Relaxed structures: PbZrO3

Biaxial strain was applied to PbZrO3 in the (100) plane. Positive strain is tensile. Indices refer to the conventional cell of the ordered crystal (P4mm). The atoms and the rest of the lattice relaxed, so that the only stress is the imposed one.

PbZrO3 (P4mm), -1.5% biaxial strain in the (100) plane, relaxed in PBE (VASP):
{"group": "Pmm2", "cell": {"a": 4.101, "b": 4.207, "c": 4.254}, "sites": [["O", "1b", 0, 0.5, 0.5167], ["O", "1c", 0.5, 0, 0.5076], ["O", "1d", 0.5, 0.5, 0.9743], ["Pb", "1a", 0, 0, 0.8711], ["Zr", "1d", 0.5, 0.5, 0.44]]}

PbZrO3 (P4mm), -0.75% biaxial strain in the (100) plane, relaxed in PBE (VASP):
{"group": "Pmm2", "cell": {"a": 4.132, "b": 4.185, "c": 4.287}, "sites": [["O", "1b", 0, 0.5, 0.5153], ["O", "1c", 0.5, 0, 0.5109], ["O", "1d", 0.5, 0.5, 0.9767], ["Pb", "1a", 0, 0, 0.8683], ["Zr", "1d", 0.5, 0.5, 0.4387]]}

PbZrO3 (P4mm), +0.75% biaxial strain in the (100) plane, relaxed in PBE (VASP):
{"group": "Pmm2", "cell": {"a": 4.143, "b": 4.195, "c": 4.351}, "sites": [["O", "1b", 0, 0.5, 0.4829], ["O", "1c", 0.5, 0, 0.487], ["O", "1d", 0.5, 0.5, 0.0182], ["Pb", "1a", 0, 0, 0.1377], ["Zr", "1d", 0.5, 0.5, 0.5644]]}

PbZrO3 (P4mm), +1.5% biaxial strain in the (100) plane, relaxed in PBE (VASP):
{"group": "Pmm2", "cell": {"a": 4.122, "b": 4.226, "c": 4.384}, "sites": [["O", "1b", 0, 0.5, 0.4798], ["O", "1c", 0.5, 0, 0.4879], ["O", "1d", 0.5, 0.5, 0.0154], ["Pb", "1a", 0, 0, 0.1409], ["Zr", "1d", 0.5, 0.5, 0.5661]]}

PbZrO3 (P4mm), +1.5% biaxial strain in the (100) plane, other dimensions held, relaxed in PBE (VASP):
{"group": "Pmm2", "cell": {"a": 4.164, "b": 4.226, "c": 4.384}, "sites": [["O", "1b", 0, 0.5, 0.4819], ["O", "1c", 0.5, 0, 0.4863], ["O", "1d", 0.5, 0.5, 0.0139], ["Pb", "1a", 0, 0, 0.1433], ["Zr", "1d", 0.5, 0.5, 0.5647]]}
